Relaxed structures: IrO2

The outermost plane of O on both faces of a (100) film of IrO2 was replaced by S or Se. The film has 15 atoms in its cell. They relaxed, at the in-plane lattice that an earlier step gave it.

A (100) film of IrO2, about 11 Å thick, relaxed in PBE:
15
Lattice="4.529 0 0 0 3.1801 0 0 0 23.7925" pbc="T T F"
O 3.888 1.59 6.394
Ir 4.519 0 7.338
O 0.966 1.59 8.145
O 3.219 0 8.839
Ir 2.261 1.59 9.616
O 1.356 0 10.461
O 3.631 1.59 11.06
Ir 0 0 11.896
O 0.898 1.59 12.733
O 3.173 0 13.332
Ir 2.268 1.59 14.176
O 1.31 0 14.954
O 3.563 1.59 15.647
Ir 0.01 0 16.455
O 0.641 1.59 17.399

A (100) film of IrO2, about 11 Å thick, with S for the outermost O, relaxed in PBE:
15
Lattice="4.529 0 0 0 3.1801 0 0 0 24.0041" pbc="T T F"
S 3.749 1.59 6.035
Ir 4.456 0 7.344
O 1.012 1.59 8.236
O 3.213 0 8.953
Ir 2.253 1.59 9.714
O 1.357 0 10.561
O 3.631 1.59 11.174
Ir 0 0 12.002
O 0.898 1.59 12.83
O 3.172 0 13.443
Ir 2.276 1.59 14.291
O 1.316 0 15.051
O 3.517 1.59 15.768
Ir 0.072 0 16.66
S 0.779 1.59 17.969

A (100) film of IrO2, about 11 Å thick, with Se for the outermost O, relaxed in PBE:
15
Lattice="4.529 0 0 0 3.1801 0 0 0 24.0041" pbc="T T F"
Se 3.629 1.59 5.887
Ir 4.445 0 7.354
O 0.993 1.59 8.251
O 3.203 0 8.94
Ir 2.253 1.59 9.712
O 1.363 0 10.566
O 3.635 1.59 11.169
Ir 0 0 12.002
O 0.894 1.59 12.835
O 3.166 0 13.438
Ir 2.276 1.59 14.292
O 1.326 0 15.064
O 3.536 1.59 15.753
Ir 0.084 0 16.65
Se 0.9 1.59 18.117
